Relaxed structures: LaIrZn

In LaIrZn, a fraction x of the Ir atoms was replaced by Ni. Every composition used one cell of 9 atoms with 3 of these sites, and the atoms and the lattice relaxed.

LaIrZn (P-62m), relaxed in PBEsol (VASP):
{"group": "P-62m", "cell": {"a": 7.2, "c": 4.041}, "sites": [["Ir", "1a", 0, 0, 0], ["Ir", "2d", "1/3", "2/3", 0.5], ["La", "3f", 0, 0.5857, 0], ["Zn", "3g", 0, 0.2337, 0.5]]}

LaIrZn (P-62m), relaxed in MS-B86bl (VASP):
{"group": "P-62m", "cell": {"a": 7.259, "c": 4.064}, "sites": [["Ir", "1a", 0, 0, 0], ["Ir", "2d", "1/3", "2/3", 0.5], ["La", "3f", 0, 0.5847, 0], ["Zn", "3g", 0, 0.2313, 0.5]]}

La3NiIr2Zn3 (P-62m), relaxed in PBEsol (VASP):
{"group": "P-62m", "cell": {"a": 7.216, "c": 3.951}, "sites": [["Ir", "2d", "1/3", "2/3", 0.5], ["La", "3f", 0, 0.5844, 0], ["Ni", "1a", 0, 0, 0], ["Zn", "3g", 0, 0.2261, 0.5]]}

La3NiIr2Zn3 (P-62m), relaxed in MS-B86bl (VASP):
{"group": "P-62m", "cell": {"a": 7.308, "c": 3.946}, "sites": [["Ir", "2d", "1/3", "2/3", 0.5], ["La", "3f", 0, 0.582, 0], ["Ni", "1a", 0, 0, 0], ["Zn", "3g", 0, 0.2241, 0.5]]}

La3Ni2IrZn3 (P-6), relaxed in PBEsol (VASP):
{"group": "P-6", "cell": {"a": 7.173, "c": 3.929}, "sites": [["Ir", "1b", 0, 0, 0.5], ["La", "3j", 0.0834, 0.7488, 0], ["Ni", "1d", "1/3", "2/3", 0.5], ["Ni", "1e", "2/3", "1/3", 0], ["Zn", "3k", 0.44, 0.1061, 0.5]]}

La3Ni2IrZn3 (P-6), relaxed in MS-B86bl (VASP):
{"group": "P-6", "cell": {"a": 7.283, "c": 3.921}, "sites": [["Ir", "1b", 0, 0, 0.5], ["La", "3j", 0.0848, 0.7517, 0], ["Ni", "1d", "1/3", "2/3", 0.5], ["Ni", "1e", "2/3", "1/3", 0], ["Zn", "3k", 0.4445, 0.1114, 0.5]]}

LaNiZn (P-62m), relaxed in r2SCAN (VASP):
{"group": "P-62m", "cell": {"a": 7.24, "c": 3.906}, "sites": [["La", "3f", 0, 0.5812, 0], ["Ni", "1a", 0, 0, 0], ["Ni", "2d", "1/3", "2/3", 0.5], ["Zn", "3g", 0, 0.2233, 0.5]]}

LaNiZn (P-62m), relaxed in MS-B86bl (VASP):
{"group": "P-62m", "cell": {"a": 7.242, "c": 3.888}, "sites": [["La", "3f", 0, 0.5808, 0], ["Ni", "1a", 0, 0, 0], ["Ni", "2d", "1/3", "2/3", 0.5], ["Zn", "3g", 0, 0.2216, 0.5]]}
